Relaxed structures: La2Co3

Biaxial strain was applied to La2Co3 in the (001) plane. Positive strain is tensile. The atoms and the rest of the lattice relaxed, so that the only stress is the imposed one.

La2Co3 (Cmce), -1% biaxial strain in the (001) plane, spin-polarized, relaxed in PBE (VASP):
{"group": "Cmce", "cell": {"a": 4.721, "b": 10.21, "c": 7.934}, "sites": [["Co", "4a", 0, 0, 0], ["Co", "8e", 0.25, 0.0852, 0.75], ["La", "8f", 0, 0.1514, 0.4103]]}

La2Co3 (Cmce), +1% biaxial strain in the (001) plane, spin-polarized, relaxed in PBE (VASP):
{"group": "Cmce", "cell": {"a": 4.817, "b": 10.416, "c": 7.664}, "sites": [["Co", "4a", 0, 0, 0], ["Co", "8e", 0.25, 0.0899, 0.25], ["La", "8f", 0, 0.1499, 0.5879]]}

La2Co3 (Cmce), +2% biaxial strain in the (001) plane, spin-polarized, relaxed in PBE (VASP):
{"group": "Cmce", "cell": {"a": 4.864, "b": 10.519, "c": 7.525}, "sites": [["Co", "4a", 0, 0, 0], ["Co", "8e", 0.25, 0.0926, 0.75], ["La", "8f", 0, 0.1493, 0.4132]]}

La2Co3 (Cmce), +2% biaxial strain in the (001) plane, other dimensions held, spin-polarized, relaxed in PBE (VASP):
{"group": "Cmce", "cell": {"a": 4.864, "b": 10.519, "c": 7.807}, "sites": [["Co", "4a", 0, 0, 0], ["Co", "8e", 0.25, 0.0849, 0.75], ["La", "8f", 0, 0.1498, 0.4127]]}
